Relaxed structures from a DFT study of interstitial Cu in GeAsSe (Pnna)

They can include metastable forms and reference structures, such as a clean host or a free molecule. Learned potentials proposed many of the starting structures, and made any amorphous part.

A periodic cell (As32CuGe32Se32, charge +2, atomic moments summing to 0.6 μB), relaxed in r2SCAN+rVV10:
97
Lattice="10.1717 10.1885 0 10.1717 -10.1885 0 10.1717 0 -11.9088" pbc="T T T"
Cu 13.986 -0.039 -11.451
Se 15.574 -1.571 -10.607
Se 20.725 -1.632 -10.616
Se 25.807 -1.634 -10.618
Se 12.4 1.495 -10.602
Se 17.435 1.558 -10.608
Se 22.542 1.56 -10.621
Se 27.618 1.56 -10.619
Se 20.735 8.551 -10.601
As 14.877 -5.997 -10.374
As 19.953 -6 -10.369
As 13.122 -4.26 -10.365
As 18.218 -4.26 -10.382
As 23.29 -4.262 -10.378
As 14.873 4.189 -10.371
As 19.963 4.19 -10.372
As 18.208 5.933 -10.377
Ge 11.432 -0.074 -9.064
Ge 16.553 0.004 -9.077
Ge 21.622 -0.022 -9.135
Ge 26.697 -0.025 -9.134
Ge 24.377 -2.576 -8.954
Ge 18.834 -7.662 -8.943
Ge 14.164 -2.593 -8.894
Ge 19.314 -2.584 -8.948
Ge 13.81 2.536 -8.907
Ge 18.855 2.529 -8.949
Ge 23.94 2.524 -8.95
Ge 19.3 7.599 -8.94
Ge 16.541 -5.121 -8.775
Ge 21.618 -5.114 -8.77
Ge 16.54 5.071 -8.766
Ge 21.616 5.067 -8.758
As 8.024 -0.905 -7.532
As 13.12 -0.898 -7.459
As 18.226 -0.908 -7.51
As 23.292 -0.893 -7.529
As 9.758 0.857 -7.509
As 14.875 0.857 -7.476
As 19.959 0.86 -7.531
As 25.038 0.854 -7.526
Se 17.44 -6.695 -7.27
Se 10.546 -3.522 -7.268
Se 15.68 -3.479 -7.299
Se 20.719 -3.53 -7.27
Se 12.32 3.443 -7.301
Se 17.44 3.476 -7.28
Se 22.539 3.482 -7.277
Se 15.623 6.663 -7.286
Se 7.993 -3.507 -4.666
Se 13.083 -3.533 -4.656
Se 14.866 3.499 -4.659
Se 19.951 3.488 -4.671
Se 14.876 -6.738 -4.621
Se 18.145 -3.526 -4.639
Se 9.808 3.502 -4.639
Se 13.058 6.687 -4.648
As 5.525 -0.876 -4.476
As 22.432 0.861 -4.482
As 10.572 -0.891 -4.416
As 15.65 -0.884 -4.4
As 20.694 -0.895 -4.426
As 7.262 0.878 -4.412
As 12.312 0.863 -4.4
As 17.391 0.869 -4.414
Ge 8.894 -5.097 -3.178
Ge 13.985 -5.106 -3.153
Ge 13.98 5.098 -3.163
Ge 8.893 5.087 -3.146
Ge 11.209 -7.643 -3.016
Ge 11.673 -2.559 -2.994
Ge 16.743 -2.554 -2.974
Ge 6.583 -2.544 -3.006
Ge 6.181 2.55 -2.98
Ge 11.226 2.546 -2.976
Ge 16.3 2.555 -2.999
Ge 11.612 7.622 -3.005
Ge 3.808 -0.005 -2.944
Ge 8.922 -0.008 -2.802
Ge 13.989 -0.003 -2.798
Ge 19.055 0.001 -2.803
As 12.289 -5.967 -1.571
As 10.552 -4.216 -1.573
As 15.641 -4.225 -1.551
As 12.313 4.233 -1.554
As 17.395 4.228 -1.572
As 15.655 5.976 -1.577
As 7.225 4.226 -1.525
As 10.554 5.971 -1.538
Se 3.005 -1.619 -1.403
Se 4.599 1.603 -1.375
Se 9.821 -8.602 -1.33
Se 7.958 -1.569 -1.323
Se 13.068 -1.591 -1.319
Se 18.151 -1.586 -1.312
Se 9.804 1.596 -1.312
Se 14.878 1.614 -1.325

A periodic cell (As16CuGe16Se16, charge +2, net moment 1 μB), relaxed in HSE06:
49
Lattice="10.1717 0 0 0 10.1885 0 0 0 11.9088" pbc="T T T"
Cu 3.818 0.018 0.447
Se 7.244 1.591 1.339
Se 0.464 8.523 1.333
Se 5.4 8.648 1.33
Se 2.224 1.523 1.369
As 4.721 4.173 1.599
As 9.817 4.178 1.601
As 2.983 5.894 1.592
As 8.09 5.884 1.559
Ge 6.375 0.021 2.849
Ge 1.277 10.109 2.867
Ge 8.664 2.525 2.994
Ge 4.013 7.597 3.022
Ge 9.174 7.585 2.953
Ge 3.641 2.529 3.054
Ge 1.287 5.079 3.194
Ge 6.396 5.053 3.163
As 9.757 0.84 4.402
As 8.044 9.248 4.364
As 4.698 0.837 4.464
As 2.95 9.272 4.458
Se 2.156 3.444 4.647
Se 5.543 6.718 4.597
Se 7.271 3.477 4.659
Se 0.382 6.679 4.657
Se 9.788 3.564 7.289
Se 2.912 6.734 7.264
Se 8.02 6.763 7.296
Se 4.685 3.499 7.373
As 2.117 0.956 7.528
As 0.39 9.39 7.51
As 5.584 9.397 7.465
As 7.293 0.985 7.555
Ge 3.826 5.187 8.777
Ge 8.892 5.155 8.768
Ge 1.48 7.696 8.894
Ge 6.622 7.73 8.941
Ge 3.858 0.045 8.987
Ge 1.031 2.646 8.955
Ge 6.195 2.629 8.993
Ge 8.933 0.086 9.151
As 2.112 4.352 10.348
As 0.376 6.068 10.346
As 5.494 6.063 10.345
As 7.224 4.335 10.408
Se 4.544 1.71 10.531
Se 3.069 8.584 10.482
Se 9.838 1.674 10.627
Se 7.999 8.697 10.616

A periodic cell (As16CuGe16Se16, charge +1), relaxed in HSE06:
49
Lattice="10.1717 0 0 0 10.1885 0 0 0 11.9088" pbc="T T T"
Cu 3.801 10.179 0.434
Se 2.223 1.513 1.343
Se 0.429 8.535 1.317
Se 5.411 8.648 1.299
Se 7.231 1.608 1.352
As 8.081 5.89 1.536
As 4.717 4.181 1.59
As 9.806 4.178 1.583
As 2.982 5.904 1.561
Ge 6.367 0.013 2.842
Ge 1.264 10.117 2.846
Ge 9.156 7.589 2.945
Ge 3.63 2.526 3.031
Ge 8.667 2.536 2.999
Ge 4.022 7.61 2.983
Ge 1.287 5.083 3.163
Ge 6.397 5.07 3.15
As 4.683 0.835 4.446
As 9.752 0.838 4.397
As 8.034 9.248 4.371
As 2.939 9.263 4.431
Se 2.148 3.448 4.62
Se 0.378 6.674 4.636
Se 5.535 6.738 4.576
Se 7.279 3.503 4.659
Se 4.692 3.493 7.293
Se 9.778 3.503 7.289
Se 2.889 6.701 7.269
Se 7.981 6.697 7.263
As 2.095 0.927 7.472
As 7.257 0.93 7.525
As 0.376 9.347 7.512
As 5.538 9.352 7.46
Ge 8.873 5.11 8.747
Ge 3.788 5.109 8.752
Ge 6.141 2.588 8.937
Ge 1.455 7.651 8.897
Ge 6.58 7.668 8.911
Ge 3.808 0.028 8.976
Ge 1.019 2.573 8.953
Ge 8.892 0.025 9.126
As 2.093 4.285 10.348
As 0.357 6.006 10.335
As 5.456 6.005 10.32
As 7.189 4.282 10.359
Se 4.57 1.657 10.52
Se 3.032 8.568 10.483
Se 9.79 1.614 10.61
Se 7.984 8.607 10.577

A periodic cell (As16CuGe16Se16, net moment 1 μB), relaxed in HSE06:
49
Lattice="10.1717 0 0 0 10.1885 0 0 0 11.9088" pbc="T T T"
Cu 3.679 10.126 0.447
Se 0.411 8.597 1.338
Se 2.192 1.54 1.361
Se 7.183 1.615 1.416
As 4.693 4.303 1.44
Se 5.39 8.706 1.361
As 8.127 5.909 1.515
As 2.946 5.99 1.522
As 9.82 4.166 1.593
Ge 1.271 10.157 2.886
Ge 6.328 0.037 2.955
Ge 3.761 2.528 2.987
Ge 8.65 2.552 3.024
Ge 6.365 5.103 3.049
Ge 3.99 7.637 3.004
Ge 9.166 7.606 2.957
Ge 1.322 5.084 3.145
As 9.741 0.862 4.432
As 8.044 9.245 4.411
Se 5.529 6.726 4.549
As 2.912 9.255 4.485
As 4.652 0.794 4.605
Se 2.236 3.478 4.583
Se 7.227 3.564 4.622
Se 0.389 6.666 4.624
Se 4.732 3.559 7.35
Se 9.808 3.561 7.335
Se 2.946 6.692 7.329
Se 7.981 6.725 7.332
As 5.607 9.41 7.356
As 2.116 0.965 7.484
As 7.311 0.984 7.518
As 0.411 9.366 7.52
Ge 8.884 5.149 8.809
Ge 3.89 0.056 8.912
Ge 3.842 5.133 8.866
Ge 1.499 7.682 8.919
Ge 1.051 2.606 8.98
Ge 6.191 2.613 8.961
Ge 6.537 7.717 8.973
Ge 8.921 0.047 9.132
As 2.106 4.302 10.414
As 7.247 4.261 10.434
As 0.394 6.047 10.371
Se 3.148 8.579 10.443
Se 4.637 1.634 10.514
As 5.516 5.977 10.461
Se 9.833 1.624 10.628
Se 8.039 8.644 10.604

A periodic cell (As16CuGe16Se16, charge -1), relaxed in HSE06:
49
Lattice="10.1717 0 0 0 10.1885 0 0 0 11.9088" pbc="T T T"
Cu 3.646 10.131 0.412
Se 2.168 1.542 1.348
As 4.644 4.373 1.27
Se 0.395 8.638 1.36
Se 5.369 8.762 1.412
Se 7.142 1.579 1.473
As 8.162 5.91 1.484
As 2.897 6.054 1.473
As 9.819 4.133 1.582
Ge 3.895 2.497 2.921
Ge 6.319 5.103 2.922
Ge 1.286 10.186 2.907
Ge 8.627 2.553 3.035
Ge 3.956 7.647 2.997
Ge 9.172 7.599 2.962
Ge 6.288 0.043 3.075
Ge 1.35 5.053 3.109
As 9.736 0.873 4.447
As 8.065 9.223 4.442
Se 2.3 3.463 4.521
Se 5.511 6.684 4.492
As 2.876 9.214 4.525
Se 7.157 3.599 4.564
Se 0.395 6.618 4.6
As 4.614 0.74 4.772
As 5.635 9.463 7.197
Se 4.761 3.615 7.396
Se 9.808 3.616 7.35
Se 3.001 6.665 7.388
Se 7.937 6.751 7.39
As 2.086 0.976 7.454
As 7.345 1.013 7.489
As 0.413 9.342 7.512
Ge 3.92 0.052 8.799
Ge 8.863 5.185 8.843
Ge 1.52 7.682 8.929
Ge 1.041 2.613 8.968
Ge 6.223 2.607 8.964
Ge 3.886 5.136 8.985
Ge 6.419 7.753 9.043
Ge 8.91 0.012 9.119
As 2.08 4.288 10.442
As 0.4 6.067 10.394
Se 3.206 8.598 10.394
Se 4.644 1.593 10.458
As 7.295 4.203 10.479
Se 9.839 1.594 10.604
As 5.559 5.907 10.627
Se 8.089 8.628 10.628

A periodic cell (As16CuGe16Se16, charge +3), relaxed in HSE06:
49
Lattice="10.1717 0 0 0 10.1885 0 0 0 11.9088" pbc="T T T"
Cu 3.883 0.028 0.432
Se 7.209 1.544 1.332
Se 0.491 8.453 1.328
Se 5.381 8.598 1.347
Se 2.226 1.466 1.373
As 4.705 4.12 1.617
As 9.786 4.143 1.604
As 8.057 5.846 1.555
As 2.973 5.856 1.603
Ge 9.163 7.544 2.936
Ge 1.278 10.049 2.866
Ge 6.363 10.163 2.858
Ge 8.636 2.477 2.986
Ge 4.006 7.543 3.049
Ge 3.627 2.471 3.071
Ge 1.266 5.034 3.188
Ge 6.376 4.998 3.176
As 9.747 0.793 4.386
As 8.042 9.203 4.355
As 4.686 0.783 4.487
As 2.935 9.221 4.473
Se 0.368 6.641 4.646
Se 5.538 6.664 4.616
Se 2.125 3.397 4.651
Se 7.245 3.405 4.661
Se 9.809 3.644 7.258
Se 2.932 6.767 7.259
Se 8.065 6.853 7.315
Se 4.699 3.522 7.379
As 2.122 1.01 7.497
As 0.395 9.438 7.498
As 5.593 9.457 7.482
As 7.302 1.041 7.556
Ge 3.827 5.21 8.775
Ge 8.917 5.211 8.768
Ge 1.045 2.71 8.924
Ge 1.481 7.734 8.877
Ge 3.842 0.111 8.978
Ge 6.19 2.653 9.012
Ge 6.653 7.799 8.955
Ge 8.938 0.137 9.147
As 0.394 6.114 10.349
As 5.516 6.099 10.313
As 2.124 4.388 10.36
As 7.242 4.369 10.402
Se 3.083 8.612 10.455
Se 4.528 1.745 10.555
Se 9.859 1.736 10.6
Se 8.002 8.777 10.648

A periodic cell (As16CuGe16Se16, charge +2, net moment 1 μB), relaxed in DD-RSH-CAM:
49
Lattice="10.1717 0 0 0 10.1885 0 0 0 11.9088" pbc="T T T"
Cu 3.818 0.011 0.455
Se 7.243 1.58 1.339
Se 0.465 8.532 1.337
Se 2.204 1.547 1.391
Se 5.425 8.618 1.354
As 4.724 4.163 1.597
As 9.817 4.174 1.595
As 2.989 5.891 1.596
As 8.088 5.884 1.553
Ge 6.384 0.007 2.855
Ge 1.268 10.124 2.871
Ge 8.661 2.521 2.994
Ge 4.03 7.588 3.034
Ge 9.168 7.591 2.953
Ge 3.63 2.532 3.064
Ge 1.286 5.075 3.196
Ge 6.393 5.056 3.168
As 9.752 0.841 4.418
As 8.043 9.242 4.389
As 4.699 0.835 4.469
As 2.948 9.271 4.458
Se 5.54 6.703 4.623
Se 2.162 3.461 4.67
Se 7.267 3.473 4.659
Se 0.383 6.684 4.652
Se 2.904 6.718 7.242
Se 4.695 3.522 7.337
Se 9.785 3.567 7.285
Se 8.024 6.771 7.298
As 2.117 0.951 7.523
As 7.291 0.988 7.543
As 0.385 9.39 7.497
As 5.582 9.397 7.456
Ge 3.829 5.184 8.762
Ge 8.889 5.157 8.767
Ge 1.484 7.692 8.877
Ge 6.622 7.734 8.944
Ge 3.864 0.049 8.991
Ge 1.032 2.649 8.95
Ge 6.178 2.636 8.973
Ge 8.93 0.091 9.146
As 0.376 6.074 10.342
As 5.492 6.06 10.347
As 7.221 4.327 10.406
As 2.114 4.356 10.351
Se 4.562 1.719 10.517
Se 3.063 8.572 10.461
Se 9.846 1.671 10.627
Se 8.002 8.704 10.621

A periodic cell (As16CuGe16Se16, charge +1), relaxed in DD-RSH-CAM:
49
Lattice="10.1717 0 0 0 10.1885 0 0 0 11.9088" pbc="T T T"
Cu 3.802 10.177 0.452
Se 7.229 1.594 1.346
Se 0.431 8.552 1.315
Se 5.444 8.617 1.318
Se 2.192 1.546 1.364
As 8.076 5.896 1.531
As 4.715 4.179 1.591
As 9.802 4.178 1.58
As 2.981 5.906 1.56
Ge 6.376 0.004 2.85
Ge 9.165 7.59 2.945
Ge 1.258 10.128 2.855
Ge 3.615 2.537 3.047
Ge 8.661 2.531 2.998
Ge 4.039 7.595 2.997
Ge 1.288 5.077 3.168
Ge 6.398 5.07 3.157
As 4.678 0.832 4.449
As 9.744 0.839 4.414
As 8.036 9.238 4.391
As 2.938 9.255 4.434
Se 0.384 6.673 4.638
Se 5.534 6.717 4.608
Se 2.152 3.466 4.653
Se 7.283 3.503 4.666
Se 2.874 6.685 7.231
Se 4.695 3.517 7.264
Se 9.77 3.507 7.284
Se 7.981 6.697 7.252
As 5.545 9.352 7.449
As 2.085 0.926 7.471
As 7.262 0.935 7.519
As 0.365 9.343 7.487
Ge 3.777 5.114 8.736
Ge 8.868 5.114 8.747
Ge 6.132 2.603 8.918
Ge 1.461 7.649 8.872
Ge 6.586 7.667 8.908
Ge 3.812 0.03 8.968
Ge 1.014 2.582 8.954
Ge 8.899 0.026 9.127
As 0.374 6.001 10.322
As 5.449 6.003 10.313
As 2.109 4.274 10.365
As 7.186 4.279 10.365
Se 4.577 1.667 10.504
Se 3.034 8.556 10.46
Se 9.793 1.615 10.616
Se 7.982 8.613 10.58

A periodic cell (As16CuGe16Se16, net moment 1 μB), relaxed in DD-RSH-CAM:
49
Lattice="10.1717 0 0 0 10.1885 0 0 0 11.9088" pbc="T T T"
Cu 3.68 10.132 0.45
Se 0.413 8.604 1.341
Se 2.168 1.566 1.383
Se 7.178 1.613 1.418
As 4.693 4.293 1.44
Se 5.412 8.684 1.378
As 8.127 5.909 1.509
As 2.949 5.986 1.52
As 9.822 4.163 1.585
Ge 1.264 10.166 2.893
Ge 6.333 0.032 2.958
Ge 3.75 2.534 2.996
Ge 8.649 2.552 3.023
Ge 3.996 7.631 3.011
Ge 9.168 7.606 2.958
Ge 1.321 5.082 3.146
Ge 6.366 5.102 3.052
As 9.737 0.864 4.446
As 8.045 9.239 4.424
As 2.909 9.255 4.489
As 4.651 0.798 4.606
Se 2.235 3.486 4.596
Se 7.228 3.563 4.625
Se 0.393 6.667 4.625
Se 5.528 6.716 4.562
Se 4.733 3.564 7.339
Se 9.806 3.561 7.334
Se 2.943 6.683 7.315
Se 7.981 6.725 7.332
As 5.609 9.408 7.348
As 2.115 0.967 7.476
As 7.316 0.982 7.508
As 0.409 9.365 7.508
Ge 8.883 5.149 8.81
Ge 3.89 0.055 8.906
Ge 6.195 2.62 8.948
Ge 3.842 5.133 8.861
Ge 1.499 7.675 8.906
Ge 1.05 2.607 8.98
Ge 6.538 7.718 8.973
Ge 8.924 0.046 9.131
As 2.108 4.301 10.421
As 7.247 4.261 10.44
As 0.395 6.048 10.374
Se 3.145 8.569 10.423
Se 4.64 1.647 10.493
As 5.514 5.979 10.463
Se 9.83 1.625 10.629
Se 8.043 8.643 10.604

A periodic cell (As16CuGe16Se16, charge -1), relaxed in DD-RSH-CAM:
49
Lattice="10.1717 0 0 0 10.1885 0 0 0 11.9088" pbc="T T T"
Cu 3.648 10.136 0.416
As 4.643 4.366 1.271
Se 2.143 1.568 1.367
Se 0.397 8.646 1.362
Se 5.396 8.742 1.433
Se 7.139 1.579 1.473
As 8.162 5.911 1.48
As 2.899 6.053 1.474
As 9.819 4.131 1.572
Ge 1.279 0.008 2.914
Ge 3.886 2.499 2.927
Ge 6.319 5.101 2.926
Ge 8.626 2.554 3.034
Ge 3.965 7.641 3.007
Ge 9.176 7.601 2.964
Ge 6.295 0.042 3.081
Ge 1.347 5.05 3.109
As 9.731 0.878 4.462
Se 2.3 3.469 4.531
Se 5.509 6.671 4.509
As 2.873 9.215 4.529
As 8.068 9.22 4.457
Se 7.159 3.598 4.569
Se 0.398 6.617 4.603
As 4.614 0.742 4.775
As 5.637 9.46 7.192
As 2.082 0.977 7.447
Se 4.765 3.623 7.383
Se 9.805 3.618 7.351
Se 2.996 6.653 7.368
Se 7.936 6.753 7.39
As 7.351 1.01 7.479
As 0.409 9.339 7.496
Ge 3.918 0.05 8.792
Ge 8.862 5.188 8.845
Ge 6.227 2.613 8.95
Ge 1.52 7.674 8.911
Ge 1.037 2.613 8.969
Ge 3.883 5.138 8.977
Ge 6.423 7.756 9.045
Ge 8.913 0.009 9.118
Se 4.649 1.602 10.438
As 2.081 4.288 10.448
As 0.402 6.072 10.397
Se 3.198 8.587 10.372
As 7.296 4.201 10.484
Se 9.835 1.594 10.606
As 5.559 5.907 10.624
Se 8.096 8.625 10.63

A periodic cell (As16CuGe16Se16, charge +3), relaxed in DD-RSH-CAM:
49
Lattice="10.1717 0 0 0 10.1885 0 0 0 11.9088" pbc="T T T"
Cu 3.88 0.021 0.444
Se 7.204 1.533 1.34
Se 0.489 8.463 1.331
Se 2.199 1.491 1.398
Se 5.41 8.566 1.366
As 8.054 5.847 1.548
As 4.704 4.11 1.622
As 9.784 4.139 1.6
As 2.976 5.857 1.602
Ge 9.16 7.548 2.937
Ge 1.271 10.059 2.874
Ge 6.371 10.142 2.867
Ge 8.636 2.469 2.989
Ge 3.611 2.47 3.083
Ge 4.024 7.541 3.055
Ge 1.266 5.031 3.187
Ge 6.376 5.002 3.179
As 9.746 0.793 4.407
As 8.043 9.194 4.381
As 4.683 0.775 4.492
As 2.931 9.214 4.481
Se 0.371 6.644 4.643
Se 5.532 6.649 4.638
Se 2.131 3.416 4.675
Se 7.24 3.399 4.661
Se 2.926 6.755 7.236
Se 4.708 3.543 7.349
Se 9.812 3.646 7.257
Se 8.072 6.861 7.316
As 2.126 1.018 7.481
As 7.301 1.044 7.54
As 0.395 9.446 7.488
As 5.59 9.461 7.472
Ge 3.825 5.208 8.763
Ge 8.919 5.212 8.769
Ge 1.046 2.71 8.924
Ge 1.486 7.734 8.857
Ge 3.841 0.119 8.978
Ge 6.175 2.656 8.993
Ge 6.655 7.807 8.955
Ge 8.931 0.144 9.143
As 0.4 6.121 10.344
As 5.511 6.1 10.31
As 2.128 4.388 10.367
As 7.236 4.364 10.395
Se 3.076 8.604 10.431
Se 4.546 1.753 10.541
Se 9.86 1.736 10.602
Se 8.013 8.774 10.648
